Relaxed structures: VWO5

In VWO5, the spins of the V atoms were started parallel, alternating in sign from one plane of V to the next, or absent. Indices refer to the conventional cell of the ordered crystal (Pmn21). The atoms, the lattice and the sizes of the moments relaxed in each state.

VWO5 (Pmn21), spins ferromagnetic, relaxed in PBE (Quantum ESPRESSO):
{"group": "Pmn2_1", "cell": {"a": 3.813, "b": 3.975, "c": 12.201}, "sites": [["O", "2a", 0, 0.0042, 0.6852], ["O", "2a", 0, 0.0091, 0.3199], ["O", "2a", 0, 0.4775, 0.8498], ["O", "2a", 0, 0.5033, 0.1497], ["O", "2a", 0, 0.9855, 0.9977], ["V", "2a", 0, 0.9093, 0.1487], ["W", "2a", 0, 0.9227, 0.849]]}

VWO5 (Pmn21), spins alternating (001) planes, relaxed in PBE (Quantum ESPRESSO):
{"group": "Pmn2_1", "cell": {"a": 3.813, "b": 3.976, "c": 12.197}, "sites": [["O", "2a", 0, 0.0147, 0.9976], ["O", "2a", 0, 0.4967, 0.1497], ["O", "2a", 0, 0.5226, 0.8498], ["O", "2a", 0, 0.9906, 0.32], ["O", "2a", 0, 0.9957, 0.6851], ["V", "2a", 0, 0.091, 0.1488], ["W", "2a", 0, 0.0775, 0.849]]}

VWO5 (Pmn21), no spin, relaxed in PBE (Quantum ESPRESSO):
{"group": "Pmn2_1", "cell": {"a": 3.824, "b": 3.992, "c": 11.976}, "sites": [["O", "2a", 0, 0.0039, 0.6785], ["O", "2a", 0, 0.0106, 0.3243], ["O", "2a", 0, 0.4747, 0.8486], ["O", "2a", 0, 0.5018, 0.1515], ["O", "2a", 0, 0.98, 0.0001], ["V", "2a", 0, 0.9047, 0.15], ["W", "2a", 0, 0.917, 0.8469]]}
